Cs2Y2Cd2TeSe5 (Amm2)

Cs2Y2Cd2TeSe5 was modelled from CsYCdSe3 (Cmcm) by replacing 16.7% of the Se by Te in an ordered pattern.

Method
The geometry is from PBE (VASP, 450 eV cutoff) under symmetry constraints. Single-point runs followed with the hybrid HSE06@PBE (GPAW). Values from the machine-learned potential PET-OMat-S+D3(BJ) follow a separate relaxation.

Computing times, on virtual CPUs of a shared server
Method | k-points | One run
PBE (VASP) | 6×6×2 | not given
HSE06@PBE (GPAW) | 3×3×1 | 1.8 min on 4 CPUs
PET-OMat-S+D3(BJ) | n/a | under 1 s on 1 CPU
One run is the wall time to compute the 12-atom cell from scratch, at fixed geometry with those k-points, plus any analysis of its bands, orbitals and charges, which differs between methods.

Spin-orbit coupling is left out of the properties listed below, though the crystal holds Te.

Structure
Orthorhombic, Amm2 (No. 38), with a = 11.423 Å, b = 4.331 Å, c = 16.694 Å
Te 2b (1/2, 0, 0.9273)
Se 2a (0, 0, 0.0657), 4c (0.1985, 0, 0.3894), 4c (0.2983, 0, 0.6145)
Y 4c (0.2430, 0, 0.0028)
Cd 2b (1/2, 0, 0.5362), 2a (0, 0, 0.4672)
Cs 2b (1/2, 0, 0.2399), 2a (0, 0, 0.7503)

Properties
Property | Method and value
Band gap (eV) | PBE gives 1.94, HSE06@PBE gives 2.70
Formation energy (eV/atom) | PBE gives −1.324, PET-OMat-S+D3(BJ) gives −1.319
Volume per atom (Å³) | PBE gives 34.42, PET-OMat-S+D3(BJ) gives 32.34
Bulk modulus (GPa) | PET-OMat-S+D3(BJ) gives 23
Harmonic-mean electron mass (m_e) | PBE gives 0.244
Harmonic-mean hole mass (m_e) | PBE gives 0.45

In PBE the gap is direct; the valence edge is mainly Se p and Te p.

Stability
At 0 K, PET-OMat-S+D3(BJ) finds no imaginary vibration in a supercell of 24 atoms. Its PBE energy of mixing from CsYCdSe3 and CsYCdTe3 in the Cmcm structure is +9 meV/atom.